Relaxed structures: CHN

In CHN at 4 GPa, every H atom was replaced by F, Cl or Br. Each began in the structure of CHN, and the atoms and the lattice relaxed at 4 GPa within its symmetry.

CHN (I4mm), at 4 GPa, relaxed in optB88-vdW (CP2K):
{"group": "I4mm", "cell": {"a": 3.797, "c": 4.195}, "sites": [["C", "2a", 0, 0, 0.0034], ["H", "2a", 0, 0, 0.745], ["N", "2a", 0, 0, 0.2793]]}

CFN (I4mm), at 4 GPa, relaxed in HSE06+D3 (VASP):
{"group": "I4mm", "cell": {"a": 3.93, "c": 5.137}, "sites": [["C", "2a", 0, 0, 0.0157], ["F", "2a", 0, 0, 0.7723], ["N", "2a", 0, 0, 0.2397]]}

CFN (I4mm), at 4 GPa, relaxed in rVV10 (our DFT code):
{"group": "I4mm", "cell": {"a": 3.878, "c": 5.118}, "sites": [["C", "2a", 0, 0, 0.0157], ["F", "2a", 0, 0, 0.7691], ["N", "2a", 0, 0, 0.2428]]}

CFN (I4mm), at 4 GPa, relaxed in r2SCAN+D3(BJ) (our DFT code):
{"group": "I4mm", "cell": {"a": 3.875, "c": 5.096}, "sites": [["C", "2a", 0, 0, 0.0151], ["F", "2a", 0, 0, 0.7713], ["N", "2a", 0, 0, 0.2413]]}

CFN (I4mm), at 4 GPa, relaxed in optB86b-vdW (VASP):
{"group": "I4mm", "cell": {"a": 3.873, "c": 5.127}, "sites": [["C", "2a", 0, 0, 0.0157], ["F", "2a", 0, 0, 0.7692], ["N", "2a", 0, 0, 0.2428]]}

CFN (I4mm), at 4 GPa, relaxed in optB88-vdW (CP2K):
{"group": "I4mm", "cell": {"a": 3.893, "c": 5.113}, "sites": [["C", "2a", 0, 0, 0.0162], ["F", "2a", 0, 0, 0.7678], ["N", "2a", 0, 0, 0.2437]]}

CClN (I4mm), at 4 GPa, relaxed in HSE06+D3 (VASP):
{"group": "I4mm", "cell": {"a": 4.479, "c": 5.451}, "sites": [["C", "2a", 0, 0, 0.036], ["Cl", "2a", 0, 0, 0.7438], ["N", "2a", 0, 0, 0.2479]]}

CClN (I4mm), at 4 GPa, relaxed in rVV10 (our DFT code):
{"group": "I4mm", "cell": {"a": 4.411, "c": 5.456}, "sites": [["C", "2a", 0, 0, 0.0368], ["Cl", "2a", 0, 0, 0.7405], ["N", "2a", 0, 0, 0.2504]]}

CClN (I4mm), at 4 GPa, relaxed in r2SCAN+D3(BJ) (our DFT code):
{"group": "I4mm", "cell": {"a": 4.425, "c": 5.451}, "sites": [["C", "2a", 0, 0, 0.0364], ["Cl", "2a", 0, 0, 0.7429], ["N", "2a", 0, 0, 0.2484]]}

CClN (I4mm), at 4 GPa, relaxed in optB86b-vdW (VASP):
{"group": "I4mm", "cell": {"a": 4.399, "c": 5.45}, "sites": [["C", "2a", 0, 0, 0.036], ["Cl", "2a", 0, 0, 0.7415], ["N", "2a", 0, 0, 0.2502]]}

CClN (I4mm), at 4 GPa, relaxed in optB88-vdW (CP2K):
{"group": "I4mm", "cell": {"a": 4.425, "c": 5.461}, "sites": [["C", "2a", 0, 0, 0.0375], ["Cl", "2a", 0, 0, 0.7393], ["N", "2a", 0, 0, 0.2509]]}

CBrN (I4mm), at 4 GPa, relaxed in HSE06+D3 (VASP):
{"group": "I4mm", "cell": {"a": 4.68, "c": 5.555}, "sites": [["Br", "2a", 0, 0, 0.728], ["C", "2a", 0, 0, 0.046], ["N", "2a", 0, 0, 0.2537]]}

CBrN (I4mm), at 4 GPa, relaxed in rVV10 (our DFT code):
{"group": "I4mm", "cell": {"a": 4.608, "c": 5.561}, "sites": [["Br", "2a", 0, 0, 0.7244], ["C", "2a", 0, 0, 0.047], ["N", "2a", 0, 0, 0.2563]]}

CBrN (I4mm), at 4 GPa, relaxed in r2SCAN+D3(BJ) (our DFT code):
{"group": "I4mm", "cell": {"a": 4.619, "c": 5.564}, "sites": [["Br", "2a", 0, 0, 0.7282], ["C", "2a", 0, 0, 0.0459], ["N", "2a", 0, 0, 0.2535]]}

CBrN (I4mm), at 4 GPa, relaxed in optB86b-vdW (VASP):
{"group": "I4mm", "cell": {"a": 4.599, "c": 5.544}, "sites": [["Br", "2a", 0, 0, 0.7243], ["C", "2a", 0, 0, 0.0465], ["N", "2a", 0, 0, 0.2569]]}

CBrN (I4mm), at 4 GPa, relaxed in optB88-vdW (CP2K):
{"group": "I4mm", "cell": {"a": 4.623, "c": 5.57}, "sites": [["Br", "2a", 0, 0, 0.724], ["C", "2a", 0, 0, 0.0473], ["N", "2a", 0, 0, 0.2564]]}
